Relaxed structures: Mo2Se3Te

A uniaxial stress strained Mo2Se3Te along [11-20]. Positive strain is tensile. The atoms and the rest of the lattice relaxed, so that the only stress is the imposed one.

Mo2Se3Te (P3m1), -2.4% uniaxial strain along [11-20], relaxed in PBE+D3(BJ) (VASP):
{"group": "Cm", "cell": {"a": 5.797, "b": 3.251, "c": 13.015, "beta": 90.02}, "sites": [["Mo", "2a", 0.1671, 0.5, 0.2539], ["Mo", "2a", 0.3331, 0, 0.7393], ["Se", "2a", 0.1641, 0.5, 0.6124], ["Se", "2a", 0.3356, 0, 0.1259], ["Se", "2a", 0.3357, 0, 0.3822], ["Te", "2a", 0.1644, 0.5, 0.8863]]}

Mo2Se3Te (P3m1), -1.2% uniaxial strain along [11-20], relaxed in PBE+D3(BJ) (VASP):
{"group": "Cm", "cell": {"a": 5.784, "b": 3.291, "c": 12.989, "beta": 90.01}, "sites": [["Mo", "2a", 0.1669, 0.5, 0.2539], ["Mo", "2a", 0.3332, 0, 0.7393], ["Se", "2a", 0.1653, 0.5, 0.6126], ["Se", "2a", 0.3345, 0, 0.1261], ["Se", "2a", 0.3346, 0, 0.3821], ["Te", "2a", 0.1655, 0.5, 0.8861]]}

Mo2Se3Te (P3m1), +1.2% uniaxial strain along [11-20], relaxed in PBE+D3(BJ) (VASP):
{"group": "Cm", "cell": {"a": 5.756, "b": 3.371, "c": 12.936, "beta": 90.01}, "sites": [["Mo", "2a", 0.1665, 0.5, 0.7393], ["Mo", "2a", 0.3336, 0, 0.2539], ["Se", "2a", 0.1679, 0.5, 0.1264], ["Se", "2a", 0.168, 0.5, 0.3818], ["Se", "2a", 0.3319, 0, 0.613], ["Te", "2a", 0.332, 0, 0.8856]]}

Mo2Se3Te (P3m1), +2.4% uniaxial strain along [11-20], relaxed in PBE+D3(BJ) (VASP):
{"group": "Cm", "cell": {"a": 5.74, "b": 3.411, "c": 12.909, "beta": 90.01}, "sites": [["Mo", "2a", 0.1662, 0.5, 0.7394], ["Mo", "2a", 0.334, 0, 0.2539], ["Se", "2a", 0.1693, 0.5, 0.1265], ["Se", "2a", 0.1694, 0.5, 0.3816], ["Se", "2a", 0.3305, 0, 0.6132], ["Te", "2a", 0.3306, 0, 0.8855]]}

Mo2Se3Te (P3m1), +2.4% uniaxial strain along [11-20], other dimensions held, relaxed in PBE+D3(BJ) (VASP):
{"group": "Cm", "cell": {"a": 5.77, "b": 3.411, "c": 12.963, "beta": 90.0}, "sites": [["Mo", "2a", 0.1663, 0.5, 0.7394], ["Mo", "2a", 0.3338, 0, 0.2539], ["Se", "2a", 0.1688, 0.5, 0.3809], ["Se", "2a", 0.1688, 0.5, 0.1271], ["Se", "2a", 0.3311, 0, 0.6139], ["Te", "2a", 0.3312, 0, 0.8847]]}
